Relaxed structures: CdZn4Te5

In CdZn4Te5, a fraction x of the Zn atoms was replaced by Mg. Every composition used one cell of 20 atoms with 8 of these sites, and the atoms and the lattice relaxed.

CdZn4Te5 (Cm), relaxed in PBEsol (VASP):
{"group": "Cm", "cell": {"a": 7.516, "b": 4.356, "c": 17.976, "beta": 97.93}, "sites": [["Cd", "2a", 0.0013, 0, 0.003], ["Te", "2a", 0.0523, 0, 0.1597], ["Te", "2a", 0.1463, 0.5, 0.9392], ["Te", "2a", 0.249, 0, 0.7449], ["Te", "2a", 0.3501, 0.5, 0.5498], ["Te", "2a", 0.4511, 0, 0.3548], ["Zn", "2a", 0.0984, 0.5, 0.792], ["Zn", "2a", 0.1996, 0, 0.5973], ["Zn", "2a", 0.3005, 0.5, 0.4022], ["Zn", "2a", 0.4015, 0, 0.2072]]}

CdMg4Te5 (Cm), relaxed in PBEsol (VASP):
{"group": "Cm", "cell": {"a": 7.901, "b": 4.571, "c": 18.773, "beta": 98.01}, "sites": [["Cd", "2a", 0, 0, 0.0007], ["Mg", "2a", 0.0998, 0.5, 0.7987], ["Mg", "2a", 0.1998, 0, 0.5995], ["Mg", "2a", 0.3003, 0.5, 0.4], ["Mg", "2a", 0.4002, 0, 0.2004], ["Te", "2a", 0.0505, 0, 0.1519], ["Te", "2a", 0.1492, 0.5, 0.9486], ["Te", "2a", 0.25, 0, 0.7495], ["Te", "2a", 0.3498, 0.5, 0.5501], ["Te", "2a", 0.4504, 0, 0.3506]]}
